Relaxed structures: Sc3InN

Hydrostatic pressure was applied to Sc3InN. The atoms and the lattice relaxed at each pressure.

Sc3InN (Pm-3m), relaxed in WC (GPAW):
{"group": "Pm-3m", "cell": {"a": 4.415}, "sites": [["In", "1a", 0, 0, 0], ["N", "1b", 0.5, 0.5, 0.5], ["Sc", "3c", 0, 0.5, 0.5]]}

Sc3InN (Pm-3m), relaxed in LAK (VASP):
{"group": "Pm-3m", "cell": {"a": 4.513}, "sites": [["In", "1a", 0, 0, 0], ["N", "1b", 0.5, 0.5, 0.5], ["Sc", "3c", 0, 0.5, 0.5]]}

Sc3InN (Pm-3m), relaxed in HSE06 (VASP):
{"group": "Pm-3m", "cell": {"a": 4.454}, "sites": [["In", "1a", 0, 0, 0], ["N", "1b", 0.5, 0.5, 0.5], ["Sc", "3c", 0, 0.5, 0.5]]}

Sc3InN (Pm-3m), at 1.5 GPa, relaxed in r2SCAN (VASP):
{"group": "Pm-3m", "cell": {"a": 4.444}, "sites": [["In", "1a", 0, 0, 0], ["N", "1b", 0.5, 0.5, 0.5], ["Sc", "3c", 0, 0.5, 0.5]]}

Sc3InN (Pm-3m), at 1.5 GPa, relaxed in PBEsol (Quantum ESPRESSO):
{"group": "Pm-3m", "cell": {"a": 4.396}, "sites": [["In", "1a", 0, 0, 0], ["N", "1b", 0.5, 0.5, 0.5], ["Sc", "3c", 0, 0.5, 0.5]]}

Sc3InN (Pm-3m), at 1.5 GPa, relaxed in WC (GPAW):
{"group": "Pm-3m", "cell": {"a": 4.397}, "sites": [["In", "1a", 0, 0, 0], ["N", "1b", 0.5, 0.5, 0.5], ["Sc", "3c", 0, 0.5, 0.5]]}

Sc3InN (Pm-3m), at 1.5 GPa, relaxed in LAK (VASP):
{"group": "Pm-3m", "cell": {"a": 4.494}, "sites": [["In", "1a", 0, 0, 0], ["N", "1b", 0.5, 0.5, 0.5], ["Sc", "3c", 0, 0.5, 0.5]]}

Sc3InN (Pm-3m), at 1.5 GPa, relaxed in r2SCAN-L (VASP):
{"group": "Pm-3m", "cell": {"a": 4.435}, "sites": [["In", "1a", 0, 0, 0], ["N", "1b", 0.5, 0.5, 0.5], ["Sc", "3c", 0, 0.5, 0.5]]}

Sc3InN (Pm-3m), at 1.5 GPa, relaxed in HSE06 (VASP):
{"group": "Pm-3m", "cell": {"a": 4.435}, "sites": [["In", "1a", 0, 0, 0], ["N", "1b", 0.5, 0.5, 0.5], ["Sc", "3c", 0, 0.5, 0.5]]}

Sc3InN (Pm-3m), at 1.5 GPa, relaxed in LDA (SIESTA):
{"group": "Pm-3m", "cell": {"a": 4.362}, "sites": [["In", "1a", 0, 0, 0], ["N", "1b", 0.5, 0.5, 0.5], ["Sc", "3c", 0, 0.5, 0.5]]}

Sc3InN (Pm-3m), at 3 GPa, relaxed in r2SCAN (VASP):
{"group": "Pm-3m", "cell": {"a": 4.426}, "sites": [["In", "1a", 0, 0, 0], ["N", "1b", 0.5, 0.5, 0.5], ["Sc", "3c", 0, 0.5, 0.5]]}

Sc3InN (Pm-3m), at 3 GPa, relaxed in PBEsol (Quantum ESPRESSO):
{"group": "Pm-3m", "cell": {"a": 4.378}, "sites": [["In", "1a", 0, 0, 0], ["N", "1b", 0.5, 0.5, 0.5], ["Sc", "3c", 0, 0.5, 0.5]]}

Sc3InN (Pm-3m), at 3 GPa, relaxed in WC (GPAW):
{"group": "Pm-3m", "cell": {"a": 4.379}, "sites": [["In", "1a", 0, 0, 0], ["N", "1b", 0.5, 0.5, 0.5], ["Sc", "3c", 0, 0.5, 0.5]]}

Sc3InN (Pm-3m), at 3 GPa, relaxed in LAK (VASP):
{"group": "Pm-3m", "cell": {"a": 4.476}, "sites": [["In", "1a", 0, 0, 0], ["N", "1b", 0.5, 0.5, 0.5], ["Sc", "3c", 0, 0.5, 0.5]]}

Sc3InN (Pm-3m), at 3 GPa, relaxed in r2SCAN-L (VASP):
{"group": "Pm-3m", "cell": {"a": 4.417}, "sites": [["In", "1a", 0, 0, 0], ["N", "1b", 0.5, 0.5, 0.5], ["Sc", "3c", 0, 0.5, 0.5]]}

Sc3InN (Pm-3m), at 3 GPa, relaxed in HSE06 (VASP):
{"group": "Pm-3m", "cell": {"a": 4.417}, "sites": [["In", "1a", 0, 0, 0], ["N", "1b", 0.5, 0.5, 0.5], ["Sc", "3c", 0, 0.5, 0.5]]}

Sc3InN (Pm-3m), at 3 GPa, relaxed in LDA (SIESTA):
{"group": "Pm-3m", "cell": {"a": 4.345}, "sites": [["In", "1a", 0, 0, 0], ["N", "1b", 0.5, 0.5, 0.5], ["Sc", "3c", 0, 0.5, 0.5]]}

Sc3InN (Pm-3m), at 4.5 GPa, relaxed in r2SCAN (VASP):
{"group": "Pm-3m", "cell": {"a": 4.409}, "sites": [["In", "1a", 0, 0, 0], ["N", "1b", 0.5, 0.5, 0.5], ["Sc", "3c", 0, 0.5, 0.5]]}

Sc3InN (Pm-3m), at 4.5 GPa, relaxed in PBEsol (Quantum ESPRESSO):
{"group": "Pm-3m", "cell": {"a": 4.361}, "sites": [["In", "1a", 0, 0, 0], ["N", "1b", 0.5, 0.5, 0.5], ["Sc", "3c", 0, 0.5, 0.5]]}

Sc3InN (Pm-3m), at 4.5 GPa, relaxed in WC (GPAW):
{"group": "Pm-3m", "cell": {"a": 4.362}, "sites": [["In", "1a", 0, 0, 0], ["N", "1b", 0.5, 0.5, 0.5], ["Sc", "3c", 0, 0.5, 0.5]]}

Sc3InN (Pm-3m), at 4.5 GPa, relaxed in LAK (VASP):
{"group": "Pm-3m", "cell": {"a": 4.457}, "sites": [["In", "1a", 0, 0, 0], ["N", "1b", 0.5, 0.5, 0.5], ["Sc", "3c", 0, 0.5, 0.5]]}

Sc3InN (Pm-3m), at 4.5 GPa, relaxed in r2SCAN-L (VASP):
{"group": "Pm-3m", "cell": {"a": 4.399}, "sites": [["In", "1a", 0, 0, 0], ["N", "1b", 0.5, 0.5, 0.5], ["Sc", "3c", 0, 0.5, 0.5]]}

Sc3InN (Pm-3m), at 4.5 GPa, relaxed in HSE06 (VASP):
{"group": "Pm-3m", "cell": {"a": 4.4}, "sites": [["In", "1a", 0, 0, 0], ["N", "1b", 0.5, 0.5, 0.5], ["Sc", "3c", 0, 0.5, 0.5]]}

Sc3InN (Pm-3m), at 4.5 GPa, relaxed in LDA (SIESTA):
{"group": "Pm-3m", "cell": {"a": 4.33}, "sites": [["In", "1a", 0, 0, 0], ["N", "1b", 0.5, 0.5, 0.5], ["Sc", "3c", 0, 0.5, 0.5]]}

Sc3InN (Pm-3m), at 6 GPa, relaxed in r2SCAN (VASP):
{"group": "Pm-3m", "cell": {"a": 4.392}, "sites": [["In", "1a", 0, 0, 0], ["N", "1b", 0.5, 0.5, 0.5], ["Sc", "3c", 0, 0.5, 0.5]]}

Sc3InN (Pm-3m), at 6 GPa, relaxed in PBEsol (Quantum ESPRESSO):
{"group": "Pm-3m", "cell": {"a": 4.345}, "sites": [["In", "1a", 0, 0, 0], ["N", "1b", 0.5, 0.5, 0.5], ["Sc", "3c", 0, 0.5, 0.5]]}

Sc3InN (Pm-3m), at 6 GPa, relaxed in WC (GPAW):
{"group": "Pm-3m", "cell": {"a": 4.346}, "sites": [["In", "1a", 0, 0, 0], ["N", "1b", 0.5, 0.5, 0.5], ["Sc", "3c", 0, 0.5, 0.5]]}

Sc3InN (Pm-3m), at 6 GPa, relaxed in LAK (VASP):
{"group": "Pm-3m", "cell": {"a": 4.439}, "sites": [["In", "1a", 0, 0, 0], ["N", "1b", 0.5, 0.5, 0.5], ["Sc", "3c", 0, 0.5, 0.5]]}

Sc3InN (Pm-3m), at 6 GPa, relaxed in r2SCAN-L (VASP):
{"group": "Pm-3m", "cell": {"a": 4.383}, "sites": [["In", "1a", 0, 0, 0], ["N", "1b", 0.5, 0.5, 0.5], ["Sc", "3c", 0, 0.5, 0.5]]}

Sc3InN (Pm-3m), at 6 GPa, relaxed in HSE06 (VASP):
{"group": "Pm-3m", "cell": {"a": 4.384}, "sites": [["In", "1a", 0, 0, 0], ["N", "1b", 0.5, 0.5, 0.5], ["Sc", "3c", 0, 0.5, 0.5]]}

Sc3InN (Pm-3m), at 6 GPa, relaxed in LDA (SIESTA):
{"group": "Pm-3m", "cell": {"a": 4.315}, "sites": [["In", "1a", 0, 0, 0], ["N", "1b", 0.5, 0.5, 0.5], ["Sc", "3c", 0, 0.5, 0.5]]}
